Relaxed structures: Mn2AlB2

In Mn2AlB2, every Al atom was replaced by Mg, Ga or In. Each began in the structure of Mn2AlB2, and the atoms and the lattice relaxed within its symmetry.

Mn2MgB2 (Cmmm), relaxed in PBE (SIESTA):
{"group": "Cmmm", "cell": {"a": 2.88, "b": 12.016, "c": 2.892}, "sites": [["B", "4i", 0, 0.2056, 0], ["Mg", "2a", 0, 0, 0], ["Mn", "4j", 0, 0.34, 0.5]]}

Mn2GaB2 (Cmmm), spin-polarized, relaxed in PBE (SIESTA):
{"group": "Cmmm", "cell": {"a": 2.903, "b": 11.268, "c": 2.853}, "sites": [["B", "4i", 0, 0.2069, 0], ["Ga", "2a", 0, 0, 0], ["Mn", "4j", 0, 0.3516, 0.5]]}

Mn2InB2 (Cmmm), relaxed in PBE (SIESTA):
{"group": "Cmmm", "cell": {"a": 2.889, "b": 12.643, "c": 2.907}, "sites": [["B", "4i", 0, 0.2111, 0], ["In", "2a", 0, 0, 0], ["Mn", "4j", 0, 0.3374, 0.5]]}

Mn2InB2 (Cmmm), held on the lattice of Mn2AlB2, relaxed in PBEsol (VASP):
{"group": "Cmmm", "cell": {"a": 2.871, "b": 11.0, "c": 2.797}, "sites": [["B", "4i", 0, 0.209, 0], ["In", "2a", 0, 0, 0], ["Mn", "4j", 0, 0.3447, 0.5]]}

Mn2InB2 (Cmmm), held on the lattice of Mn2AlB2, relaxed in PBE (SIESTA):
{"group": "Cmmm", "cell": {"a": 2.897, "b": 11.094, "c": 2.838}, "sites": [["B", "4i", 0, 0.2093, 0], ["In", "2a", 0, 0, 0], ["Mn", "4j", 0, 0.3442, 0.5]]}
